Ta2Co3Sn (P63/mmc)

The starting structure is a calculated one from the Alexandria database (agm002333401).

Structure relaxed by r2SCAN in our DFT code. Also run on that structure: the hybrid HSE06 (our DFT code). Relaxed separately: PBEsol (our DFT code) and the machine-learned potential PET-OMat-S.

Computing times, on virtual CPUs of a shared AMD EPYC server
Method | k-points | One run
r2SCAN (our DFT code) | 8×8×4 | 73 s on 1 CPU
r2SCAN (VASP) | 8×8×4 | not given
PBEsol (our DFT code) | 8×8×4 | 39 s on 1 CPU
r2SCAN+rVV10 (our DFT code) | 8×8×4 | 44 s on 1 CPU
HSE06 (our DFT code) | 8×8×4 | 56 s on 8 CPUs
PET-OMat-S | n/a | under 1 s on 1 CPU
One run is the wall time to compute the 12-atom cell from scratch, at fixed geometry with those k-points, plus any analysis of its bands, orbitals and charges, which differs between methods.

The properties listed below are for a state with no moment on Co. HSE06 tends to make a metal's bands too wide and its moments too large, so a GGA is often nearer to measurement. The density of states is a broadened average over interpolated bands, and can be 20% or more from the value at the Fermi level itself.

The crystal is hexagonal (P63/mmc). Its primitive cell in extended XYZ format, in Å:
12
Lattice="4.9796 0 0 -2.4898 4.3124 0 0 0 7.8129" pbc="T T T"
Co 2.49 2.777 1.953
Co 0 1.536 5.86
Co -1.16 3.545 5.86
Co 3.65 0.768 1.953
Co 1.33 0.768 1.953
Co 1.16 3.545 5.86
Sn 0 0 0
Sn 0 0 3.906
Ta 0 2.875 0.5
Ta 2.49 1.437 7.313
Ta 2.49 1.437 4.406
Ta 0 2.875 3.406

Property | r2SCAN | HSE06 | PBEsol | PET-OMat-S
Formation energy (eV/atom) | 0.021 | n/a | −0.149 | −0.118
Volume per atom (Å³) | 13.98 | n/a | 13.82 | 14.36
Bulk modulus (GPa) | n/a | n/a | 234 | 195
Density of states within 0.4 eV of E_F (states/eV per atom) | 1.12 | 0.69 | 1.20 | n/a
Shear modulus (GPa) | n/a | n/a | 87 | 76
Debye temperature from elasticity (K) | n/a | n/a | 358 | 337
Highest phonon at Γ (cm⁻¹) | n/a | n/a | 376 | 354

It has no band gap in r2SCAN, and the states at the Fermi level are mainly Co d and Ta d. It has none in HSE06 either.

At 0 K, PBEsol finds no imaginary vibration at the zone centre. In r2SCAN it is unstable against its elements.